Relaxed structures: In4BNP4

A uniaxial stress strained In4BNP4 along [0001]. Positive strain is tensile. Indices refer to the conventional cell of the ordered crystal (R3m). The atoms and the rest of the lattice relaxed, so that the only stress is the imposed one.

In4BNP4 (R3m), relaxed in N12 (VASP):
{"group": "R3m", "cell": {"a": 3.825, "c": 47.781}, "sites": [["B", "3a", 0, 0, 0.0012], ["In", "3a", 0, 0, 0.1983], ["In", "3a", 0, 0, 0.3999], ["In", "3a", 0, 0, 0.6056], ["In", "3a", 0, 0, 0.7911], ["N", "3a", 0, 0, 0.7462], ["P", "3a", 0, 0, 0.1465], ["P", "3a", 0, 0, 0.3467], ["P", "3a", 0, 0, 0.5537], ["P", "3a", 0, 0, 0.9609]]}

In4BNP4 (R3m), -1.2% uniaxial strain along [0001], relaxed in r2SCAN (VASP):
{"group": "R3m", "cell": {"a": 3.875, "c": 47.608}, "sites": [["B", "3a", 0, 0, 0.9987], ["In", "3a", 0, 0, 0.2089], ["In", "3a", 0, 0, 0.3942], ["In", "3a", 0, 0, 0.5996], ["In", "3a", 0, 0, 0.8016], ["N", "3a", 0, 0, 0.2542], ["P", "3a", 0, 0, 0.0393], ["P", "3a", 0, 0, 0.4465], ["P", "3a", 0, 0, 0.653], ["P", "3a", 0, 0, 0.8539]]}

In4BNP4 (R3m), -1.2% uniaxial strain along [0001], relaxed in PBEsol (VASP):
{"group": "R3m", "cell": {"a": 3.85, "c": 47.505}, "sites": [["B", "3a", 0, 0, 0.0017], ["In", "3a", 0, 0, 0.1983], ["In", "3a", 0, 0, 0.4002], ["In", "3a", 0, 0, 0.6059], ["In", "3a", 0, 0, 0.7907], ["N", "3a", 0, 0, 0.7456], ["P", "3a", 0, 0, 0.1462], ["P", "3a", 0, 0, 0.3467], ["P", "3a", 0, 0, 0.5537], ["P", "3a", 0, 0, 0.9611]]}

In4BNP4 (R3m), -1.2% uniaxial strain along [0001], relaxed in N12 (VASP):
{"group": "R3m", "cell": {"a": 3.838, "c": 47.209}, "sites": [["B", "3a", 0, 0, 0.0014], ["In", "3a", 0, 0, 0.1985], ["In", "3a", 0, 0, 0.4001], ["In", "3a", 0, 0, 0.6057], ["In", "3a", 0, 0, 0.7912], ["N", "3a", 0, 0, 0.7459], ["P", "3a", 0, 0, 0.1463], ["P", "3a", 0, 0, 0.3466], ["P", "3a", 0, 0, 0.5535], ["P", "3a", 0, 0, 0.9607]]}

In4BNP4 (R3m), -2.4% uniaxial strain along [0001], relaxed in r2SCAN (VASP):
{"group": "R3m", "cell": {"a": 3.889, "c": 47.029}, "sites": [["B", "3a", 0, 0, 0.9986], ["In", "3a", 0, 0, 0.2088], ["In", "3a", 0, 0, 0.3941], ["In", "3a", 0, 0, 0.5994], ["In", "3a", 0, 0, 0.8014], ["N", "3a", 0, 0, 0.2544], ["P", "3a", 0, 0, 0.0395], ["P", "3a", 0, 0, 0.4467], ["P", "3a", 0, 0, 0.6531], ["P", "3a", 0, 0, 0.8541]]}

In4BNP4 (R3m), -2.4% uniaxial strain along [0001], relaxed in PBEsol (VASP):
{"group": "R3m", "cell": {"a": 3.864, "c": 46.928}, "sites": [["B", "3a", 0, 0, 0.0019], ["In", "3a", 0, 0, 0.1985], ["In", "3a", 0, 0, 0.4004], ["In", "3a", 0, 0, 0.606], ["In", "3a", 0, 0, 0.7909], ["N", "3a", 0, 0, 0.7453], ["P", "3a", 0, 0, 0.146], ["P", "3a", 0, 0, 0.3466], ["P", "3a", 0, 0, 0.5535], ["P", "3a", 0, 0, 0.9609]]}

In4BNP4 (R3m), -2.4% uniaxial strain along [0001], relaxed in N12 (VASP):
{"group": "R3m", "cell": {"a": 3.852, "c": 46.636}, "sites": [["B", "3a", 0, 0, 0.9985], ["In", "3a", 0, 0, 0.2086], ["In", "3a", 0, 0, 0.3941], ["In", "3a", 0, 0, 0.5997], ["In", "3a", 0, 0, 0.8014], ["N", "3a", 0, 0, 0.2543], ["P", "3a", 0, 0, 0.0394], ["P", "3a", 0, 0, 0.4467], ["P", "3a", 0, 0, 0.6534], ["P", "3a", 0, 0, 0.8539]]}

In4BNP4 (R3m), -3.6% uniaxial strain along [0001], relaxed in r2SCAN (VASP):
{"group": "R3m", "cell": {"a": 3.903, "c": 46.451}, "sites": [["B", "3a", 0, 0, 0.9984], ["In", "3a", 0, 0, 0.2086], ["In", "3a", 0, 0, 0.3939], ["In", "3a", 0, 0, 0.5992], ["In", "3a", 0, 0, 0.8012], ["N", "3a", 0, 0, 0.2547], ["P", "3a", 0, 0, 0.0397], ["P", "3a", 0, 0, 0.4469], ["P", "3a", 0, 0, 0.6531], ["P", "3a", 0, 0, 0.8543]]}

In4BNP4 (R3m), -3.6% uniaxial strain along [0001], relaxed in PBEsol (VASP):
{"group": "R3m", "cell": {"a": 3.879, "c": 46.351}, "sites": [["B", "3a", 0, 0, 0.0021], ["In", "3a", 0, 0, 0.1987], ["In", "3a", 0, 0, 0.4006], ["In", "3a", 0, 0, 0.6062], ["In", "3a", 0, 0, 0.791], ["N", "3a", 0, 0, 0.745], ["P", "3a", 0, 0, 0.1457], ["P", "3a", 0, 0, 0.3466], ["P", "3a", 0, 0, 0.5533], ["P", "3a", 0, 0, 0.9607]]}

In4BNP4 (R3m), -3.6% uniaxial strain along [0001], relaxed in N12 (VASP):
{"group": "R3m", "cell": {"a": 3.867, "c": 46.063}, "sites": [["B", "3a", 0, 0, 0.9983], ["In", "3a", 0, 0, 0.2084], ["In", "3a", 0, 0, 0.3939], ["In", "3a", 0, 0, 0.5995], ["In", "3a", 0, 0, 0.8012], ["N", "3a", 0, 0, 0.2546], ["P", "3a", 0, 0, 0.0396], ["P", "3a", 0, 0, 0.4469], ["P", "3a", 0, 0, 0.6535], ["P", "3a", 0, 0, 0.8541]]}

In4BNP4 (R3m), -3.6% uniaxial strain along [0001], other dimensions held, relaxed in r2SCAN (VASP):
{"group": "R3m", "cell": {"a": 3.862, "c": 46.451}, "sites": [["B", "3a", 0, 0, 0.0017], ["In", "3a", 0, 0, 0.1986], ["In", "3a", 0, 0, 0.4006], ["In", "3a", 0, 0, 0.606], ["In", "3a", 0, 0, 0.7912], ["N", "3a", 0, 0, 0.7452], ["P", "3a", 0, 0, 0.1458], ["P", "3a", 0, 0, 0.3469], ["P", "3a", 0, 0, 0.5533], ["P", "3a", 0, 0, 0.9606]]}

In4BNP4 (R3m), -3.6% uniaxial strain along [0001], other dimensions held, relaxed in PBEsol (VASP):
{"group": "R3m", "cell": {"a": 3.836, "c": 46.351}, "sites": [["B", "3a", 0, 0, 0.0023], ["In", "3a", 0, 0, 0.1985], ["In", "3a", 0, 0, 0.4004], ["In", "3a", 0, 0, 0.6061], ["In", "3a", 0, 0, 0.7908], ["N", "3a", 0, 0, 0.7449], ["P", "3a", 0, 0, 0.1459], ["P", "3a", 0, 0, 0.3466], ["P", "3a", 0, 0, 0.5535], ["P", "3a", 0, 0, 0.961]]}

In4BNP4 (R3m), -3.6% uniaxial strain along [0001], other dimensions held, relaxed in N12 (VASP):
{"group": "R3m", "cell": {"a": 3.825, "c": 46.063}, "sites": [["B", "3a", 0, 0, 0.998], ["In", "3a", 0, 0, 0.2089], ["In", "3a", 0, 0, 0.3939], ["In", "3a", 0, 0, 0.5997], ["In", "3a", 0, 0, 0.8013], ["N", "3a", 0, 0, 0.2548], ["P", "3a", 0, 0, 0.0393], ["P", "3a", 0, 0, 0.4466], ["P", "3a", 0, 0, 0.6534], ["P", "3a", 0, 0, 0.8541]]}
